Relaxed structures: In6Ga2As5Sb3

In In6Ga2As5Sb3, one As atom in 10 (site 3 of 5) was replaced by Si, Sn or Te. All runs used one cell of 32 atoms, in which the atoms and the lattice relaxed.

In6Ga2As5Sb3 (Pm), relaxed in r2SCAN:
{"group": "Pm", "cell": {"a": 8.734, "b": 4.363, "c": 12.35, "beta": 90.12}, "sites": [["As", "1a", 0.4922, 0, 0.4827], ["As", "1a", 0.5063, 0, 0.0075], ["As", "1b", 0.2466, 0.5, 0.2559], ["As", "1b", 0.7393, 0.5, 0.747], ["As", "1b", 0.756, 0.5, 0.2438], ["Ga", "1a", 0.2577, 0, 0.3665], ["Ga", "1b", 0.0027, 0.5, 0.1434], ["In", "1a", 0.2596, 0, 0.8898], ["In", "1a", 0.7427, 0, 0.8734], ["In", "1a", 0.7434, 0, 0.3632], ["In", "1b", 0.4987, 0.5, 0.1283], ["In", "1b", 0.503, 0.5, 0.6079], ["In", "1b", 0.9899, 0.5, 0.6292], ["Sb", "1a", 0.0082, 0, 0.4902], ["Sb", "1a", 0.9979, 0, 0.0193], ["Sb", "1b", 0.2558, 0.5, 0.752]]}

In6Ga2As5Sb3 (Pm), relaxed in PBEsol:
{"group": "Pm", "cell": {"a": 8.704, "b": 4.347, "c": 12.284, "beta": 90.12}, "sites": [["As", "1a", 0.2467, 0, 0.2559], ["As", "1a", 0.7389, 0, 0.747], ["As", "1a", 0.756, 0, 0.2438], ["As", "1b", 0.4923, 0.5, 0.4829], ["As", "1b", 0.5065, 0.5, 0.0075], ["Ga", "1a", 0.003, 0, 0.1433], ["Ga", "1b", 0.2579, 0.5, 0.3662], ["In", "1a", 0.4986, 0, 0.1284], ["In", "1a", 0.5028, 0, 0.6079], ["In", "1a", 0.9898, 0, 0.6293], ["In", "1b", 0.2594, 0.5, 0.8899], ["In", "1b", 0.7427, 0.5, 0.8732], ["In", "1b", 0.7435, 0.5, 0.3634], ["Sb", "1a", 0.2557, 0, 0.752], ["Sb", "1b", 0.0084, 0.5, 0.4902], ["Sb", "1b", 0.9976, 0.5, 0.019]]}

In6Ga2As5Sb3 (Pm), relaxed in r2SCAN+D3(BJ)-ATM+SOC:
{"group": "Pm", "cell": {"a": 8.696, "b": 4.345, "c": 12.295, "beta": 90.13}, "sites": [["As", "1a", 0.4921, 0, 0.4826], ["As", "1a", 0.5066, 0, 0.0076], ["As", "1b", 0.2466, 0.5, 0.256], ["As", "1b", 0.739, 0.5, 0.7471], ["As", "1b", 0.7561, 0.5, 0.2438], ["Ga", "1a", 0.2577, 0, 0.3662], ["Ga", "1b", 0.0028, 0.5, 0.1434], ["In", "1a", 0.2596, 0, 0.8899], ["In", "1a", 0.7428, 0, 0.8734], ["In", "1a", 0.7434, 0, 0.3632], ["In", "1b", 0.4985, 0.5, 0.1284], ["In", "1b", 0.503, 0.5, 0.6078], ["In", "1b", 0.9897, 0.5, 0.6293], ["Sb", "1a", 0.0084, 0, 0.4901], ["Sb", "1a", 0.9978, 0, 0.0193], ["Sb", "1b", 0.2559, 0.5, 0.7519]]}

In6Ga2As5Sb3 (Pm), relaxed in HSE06:
{"group": "Pm", "cell": {"a": 8.7, "b": 4.37, "c": 12.345, "beta": 90.08}, "sites": [["As", "1a", 0.4928, 0, 0.4845], ["As", "1a", 0.5056, 0, 0.0072], ["As", "1b", 0.2475, 0.5, 0.2555], ["As", "1b", 0.7402, 0.5, 0.7472], ["As", "1b", 0.7554, 0.5, 0.2449], ["Ga", "1a", 0.2574, 0, 0.367], ["Ga", "1b", 0.0024, 0.5, 0.1419], ["In", "1a", 0.2591, 0, 0.8881], ["In", "1a", 0.7423, 0, 0.8731], ["In", "1a", 0.7434, 0, 0.3636], ["In", "1b", 0.4997, 0.5, 0.1275], ["In", "1b", 0.5025, 0.5, 0.6092], ["In", "1b", 0.9912, 0.5, 0.6282], ["Sb", "1a", 0.0074, 0, 0.4912], ["Sb", "1a", 0.9975, 0, 0.0181], ["Sb", "1b", 0.2556, 0.5, 0.7527]]}

Si substituting for As (site 3 of 5) in In6Ga2As5Sb3 (Pm), 1 in 10, relaxed in r2SCAN:
32
Lattice="0 -8.6407 0 8.7079 0 -0.021 -0.0296 4.3204 12.4428" pbc="T T T"
As 4.416 -4.333 0.084
As 4.416 0.013 0.084
Sb 8.657 -4.331 0.203
Sb 8.657 0.011 0.203
In 4.331 -6.481 1.602
In 4.34 -2.16 1.576
Ga 0.024 -6.481 1.793
Ga 0.022 -2.16 1.768
As 6.581 -6.481 3.024
As 6.585 -2.16 3.009
As 2.137 -6.481 3.188
As 2.141 -2.16 3.16
Ga 2.242 -4.31 4.545
In 6.466 -4.314 4.516
Ga 2.242 -0.011 4.545
In 6.466 -0.007 4.516
As 4.268 -4.325 5.99
As 4.268 0.004 5.99
Sb 0.08 -4.331 6.102
Sb 0.08 0.01 6.102
In 4.379 -2.16 7.548
In 4.463 2.16 7.558
In 8.578 -2.16 7.852
In 8.545 2.16 7.877
Sb 2.213 -2.16 9.344
As 6.399 -2.16 9.302
Sb 2.235 2.16 9.306
Si 6.409 2.16 9.285
In 6.416 -4.384 10.806
In 6.416 0.064 10.806
In 2.222 -4.339 11.091
In 2.222 0.019 11.091

Si substituting for As (site 3 of 5) in In6Ga2As5Sb3 (Pm), 1 in 10, relaxed in PBEsol:
32
Lattice="0 -8.6105 0 8.6778 0 -0.0199 -0.028 4.3053 12.382" pbc="T T T"
As 4.403 -4.319 0.084
As 4.403 0.014 0.084
Sb 8.622 -4.317 0.197
Sb 8.622 0.012 0.197
In 4.313 -6.458 1.599
In 4.324 -2.153 1.569
Ga 0.027 -6.458 1.783
Ga 0.025 -2.153 1.755
As 6.559 -6.458 3.011
As 6.563 -2.153 2.994
As 2.134 -2.153 3.142
As 2.13 -6.458 3.175
Ga 2.236 -4.293 4.519
In 6.447 -4.298 4.499
Ga 2.236 -0.012 4.519
In 6.447 -0.008 4.499
As 4.255 -4.309 5.964
As 4.255 0.004 5.964
Sb 0.082 -4.318 6.077
Sb 0.082 0.013 6.077
In 4.366 -2.153 7.513
In 4.45 2.153 7.517
In 8.545 -2.153 7.815
In 8.512 2.153 7.844
Si 6.38 2.153 9.244
Sb 2.205 -2.153 9.296
As 6.374 -2.153 9.262
Sb 2.23 2.153 9.256
In 6.396 -4.367 10.752
In 6.396 0.062 10.752
In 2.215 -4.325 11.035
In 2.215 0.019 11.035

Si substituting for As (site 3 of 5) in In6Ga2As5Sb3 (Pm), 1 in 10, relaxed in HSE06:
32
Lattice="0 -8.6393 0 8.6994 0 -0.0215 -0.0303 4.3196 12.4643" pbc="T T T"
As 4.406 -4.332 0.083
As 4.406 0.012 0.083
Sb 8.649 -4.33 0.196
Sb 8.649 0.011 0.196
In 4.328 -6.479 1.601
In 4.337 -2.16 1.575
Ga 0.025 -6.479 1.788
Ga 0.022 -2.16 1.764
As 6.571 -6.479 3.031
As 6.574 -2.16 3.016
As 2.141 -6.479 3.191
As 2.143 -2.16 3.164
In 6.459 -4.313 4.522
In 6.459 -0.007 4.522
Ga 2.243 -4.309 4.555
Ga 2.243 -0.011 4.555
As 4.271 -4.322 6.01
As 4.271 0.003 6.01
Sb 0.075 -4.33 6.115
Sb 0.075 0.01 6.115
In 4.38 -2.16 7.568
In 4.458 2.16 7.573
In 8.569 -2.16 7.865
In 8.531 2.16 7.888
As 6.396 -2.16 9.322
Sb 2.228 2.16 9.32
Si 6.398 2.16 9.31
Sb 2.21 -2.16 9.354
In 6.408 -4.381 10.828
In 6.408 0.061 10.828
In 2.217 -4.336 11.103
In 2.217 0.017 11.103

Sn substituting for As (site 3 of 5) in In6Ga2As5Sb3 (Pm), 1 in 10, relaxed in r2SCAN:
32
Lattice="0 -8.7477 0 8.6816 0 -0.0098 -0.0136 4.3739 12.5358" pbc="T T T"
As 4.37 -4.414 0.139
As 4.37 0.04 0.139
Sb 8.666 -4.407 0.259
Sb 8.666 0.033 0.259
In 4.337 -2.187 1.574
In 4.288 -6.561 1.671
Ga 0.05 -6.561 1.845
Ga 0.017 -2.187 1.764
As 6.564 -2.187 3.034
As 6.562 -6.561 3.069
As 2.136 -2.187 3.144
As 2.125 -6.561 3.271
In 6.452 -4.363 4.536
Ga 2.223 -4.325 4.549
Ga 2.223 -0.049 4.549
In 6.452 -0.011 4.536
As 4.241 -4.332 6.004
As 4.241 -0.041 6.004
Sb 0.085 -4.331 6.126
Sb 0.085 -0.042 6.126
In 4.36 2.187 7.45
In 4.357 -2.187 7.627
In -0.004 2.187 7.785
In 8.568 -2.187 7.915
Sb 2.21 -2.187 9.435
As 6.391 -2.187 9.378
Sb 2.283 2.187 9.423
Sn 6.401 2.187 9.393
In 6.419 -4.306 11.02
In 6.419 -0.068 11.02
In 2.238 -4.371 11.156
In 2.238 -0.003 11.156

Sn substituting for As (site 3 of 5) in In6Ga2As5Sb3 (Pm), 1 in 10, relaxed in PBEsol:
32
Lattice="0 -8.7078 0 8.6471 0 -0.0092 -0.0128 4.3539 12.488" pbc="T T T"
As 4.355 -4.395 0.14
As 4.355 0.041 0.14
Sb 8.63 -4.387 0.251
Sb 8.63 0.033 0.251
In 4.322 -2.177 1.568
In 4.267 -6.531 1.671
Ga 0.053 -6.531 1.836
Ga 0.017 -2.177 1.752
As 6.539 -2.177 3.024
As 6.536 -6.531 3.056
As 2.128 -2.177 3.126
As 2.115 -6.531 3.264
Ga 2.213 -4.302 4.527
In 6.431 -4.344 4.523
Ga 2.213 -0.052 4.527
In 6.431 -0.01 4.523
As 4.225 -4.309 5.981
As 4.225 -0.044 5.981
Sb 0.088 -4.312 6.108
Sb 0.088 -0.042 6.108
In 4.341 2.177 7.412
In 4.338 -2.177 7.596
In -0.004 2.177 7.767
In 8.531 -2.177 7.891
As 6.36 -2.177 9.343
Sb 2.202 -2.177 9.398
Sb 2.285 2.177 9.386
Sn 6.364 2.177 9.357
In 6.394 -4.284 10.979
In 6.394 -0.07 10.979
In 2.232 -4.352 11.113
In 2.232 -0.002 11.113

Sn substituting for As (site 3 of 5) in In6Ga2As5Sb3 (Pm), 1 in 10, relaxed in HSE06:
32
Lattice="0 -8.7576 0 8.6701 0 -0.0107 -0.015 4.3788 12.4935" pbc="T T T"
As 4.363 -4.417 0.136
As 4.363 0.038 0.136
Sb 8.652 -4.411 0.248
Sb 8.652 0.032 0.248
In 4.336 -2.189 1.564
In 4.285 -6.568 1.656
Ga 0.012 -2.189 1.746
Ga 0.05 -6.568 1.825
As 6.553 -2.189 3.031
As 6.549 -6.568 3.06
As 2.135 -2.189 3.131
As 2.127 -6.568 3.259
In 6.446 -4.37 4.52
Ga 2.217 -4.329 4.543
Ga 2.217 -0.05 4.543
In 6.446 -0.009 4.52
As 4.241 -4.337 5.995
As 4.241 -0.042 5.995
Sb 0.081 -4.34 6.112
Sb 0.081 -0.039 6.112
In 4.356 2.189 7.435
In 4.345 -2.189 7.614
In 0.001 2.189 7.752
In 8.557 -2.189 7.875
Sb 2.2 -2.189 9.407
As 6.385 -2.189 9.352
Sb 2.278 2.189 9.395
Sn 6.397 2.189 9.369
In 6.406 -4.314 10.971
In 6.406 -0.065 10.971
In 2.233 -4.376 11.113
In 2.233 -0.003 11.113

Te substituting for As (site 3 of 5) in In6Ga2As5Sb3 (Pm), 1 in 10, relaxed in r2SCAN:
32
Lattice="0 -8.8391 0 8.7732 0 0.0015 0.0021 4.4195 12.4258" pbc="T T T"
As 4.413 -4.431 0.135
As 4.413 0.012 0.135
Sb 0.021 -4.429 0.286
Sb 0.021 0.01 0.286
In 4.34 -6.629 1.643
In 4.377 -2.21 1.608
Ga 0.053 -6.629 1.822
Ga 0.023 -2.21 1.794
As 6.632 -6.629 3.027
As 6.631 -2.21 3.036
As 2.157 -6.629 3.228
As 2.161 -2.21 3.163
Ga 2.254 -4.394 4.485
In 6.517 -4.427 4.495
Ga 2.254 -0.026 4.485
In 6.517 0.007 4.495
As 4.295 -4.384 5.956
As 4.295 -0.036 5.956
Sb 0.077 -4.368 6.059
Sb 0.077 -0.051 6.059
In 4.252 2.21 7.385
In 4.402 -2.21 7.541
In 0.087 2.21 7.657
In 8.685 -2.21 7.828
Sb 2.244 -2.21 9.341
As 6.477 -2.21 9.281
Te 6.498 2.21 9.303
Sb 2.266 2.21 9.375
In 2.286 -4.397 11.048
In 6.534 -4.24 11.009
In 6.534 -0.18 11.009
In 2.286 -0.023 11.048

Te substituting for As (site 3 of 5) in In6Ga2As5Sb3 (Pm), 1 in 10, relaxed in PBEsol:
32
Lattice="0 -8.7844 0 8.7534 0 -0.001 -0.0014 4.3922 12.3641" pbc="T T T"
As 4.404 -4.402 0.133
As 4.404 0.01 0.133
Sb 0.021 -4.4 0.28
Sb 0.021 0.008 0.28
In 4.334 -6.588 1.632
In 4.371 -2.196 1.602
Ga 0.051 -6.588 1.809
Ga 0.021 -2.196 1.786
As 6.616 -6.588 3.004
As 6.616 -2.196 3.02
As 2.158 -2.196 3.143
As 2.153 -6.588 3.205
Ga 2.247 -4.368 4.475
In 6.501 -4.402 4.471
Ga 2.247 -0.024 4.475
In 6.501 0.01 4.471
As 4.289 -4.356 5.926
As 4.289 -0.036 5.926
Sb 0.073 -4.339 6.026
Sb 0.073 -0.053 6.026
In 4.237 2.196 7.356
In 4.384 -2.196 7.503
In 0.084 2.196 7.625
In 8.664 -2.196 7.791
As 6.457 -2.196 9.225
Te 6.478 2.196 9.247
Sb 2.235 -2.196 9.292
Sb 2.257 2.196 9.332
In 6.516 -4.217 10.949
In 6.516 -0.175 10.949
In 2.278 -4.368 10.996
In 2.278 -0.024 10.996

Te substituting for As (site 3 of 5) in In6Ga2As5Sb3 (Pm), 1 in 10, relaxed in r2SCAN+D3(BJ)-ATM+SOC:
32
Lattice="0 -8.7977 0 8.7382 0 0.0001 0.0001 4.3989 12.3668" pbc="T T T"
As 4.397 -4.41 0.137
As 4.397 0.012 0.137
Sb 0.022 -4.408 0.285
Sb 0.022 0.009 0.285
In 4.321 -6.598 1.638
In 4.359 -2.199 1.602
Ga 0.054 -6.598 1.815
Ga 0.023 -2.199 1.787
As 6.605 -6.598 3.011
As 6.604 -2.199 3.02
As 2.153 -2.199 3.147
As 2.148 -6.598 3.214
Ga 2.244 -4.373 4.461
In 6.49 -4.407 4.473
Ga 2.244 -0.026 4.461
In 6.49 0.008 4.473
As 4.277 -4.363 5.926
As 4.277 -0.036 5.926
Sb 0.077 -4.347 6.028
Sb 0.077 -0.052 6.028
In 4.231 2.199 7.348
In 4.381 -2.199 7.501
In 0.085 2.199 7.621
In 8.647 -2.199 7.791
As 6.446 -2.199 9.233
Sb 2.234 -2.199 9.295
Sb 2.256 2.199 9.331
Te 6.467 2.199 9.257
In 2.276 -4.376 10.997
In 6.507 -4.22 10.956
In 6.507 -0.179 10.956
In 2.276 -0.023 10.997

Te substituting for As (site 3 of 5) in In6Ga2As5Sb3 (Pm), 1 in 10, relaxed in HSE06:
32
Lattice="0 -8.8016 0 8.7882 0 0.0122 0.0173 4.4008 12.4657" pbc="T T T"
As 4.416 -4.411 0.13
As 4.416 0.01 0.13
Sb 0.019 -4.409 0.273
Sb 0.019 0.008 0.273
In 4.355 -6.601 1.647
In 4.39 -2.2 1.616
Ga 0.05 -6.601 1.82
Ga 0.022 -2.2 1.797
As 6.639 -6.601 3.044
As 6.638 -2.2 3.053
As 2.164 -6.601 3.225
As 2.169 -2.2 3.167
Ga 2.266 -4.376 4.523
In 6.533 -4.408 4.523
Ga 2.266 -0.025 4.523
In 6.533 0.007 4.523
As 4.316 -4.365 5.993
As 4.316 -0.035 5.993
Sb 0.075 -4.351 6.08
Sb 0.075 -0.05 6.08
In 4.278 2.2 7.433
In 4.426 -2.2 7.586
In 0.099 2.2 7.688
In 8.717 -2.2 7.866
As 6.507 -2.2 9.316
Te 6.524 2.2 9.334
Sb 2.258 -2.2 9.37
Sb 2.278 2.2 9.403
In 2.302 -4.378 11.083
In 6.56 -4.225 11.051
In 6.56 -0.176 11.051
In 2.302 -0.023 11.083
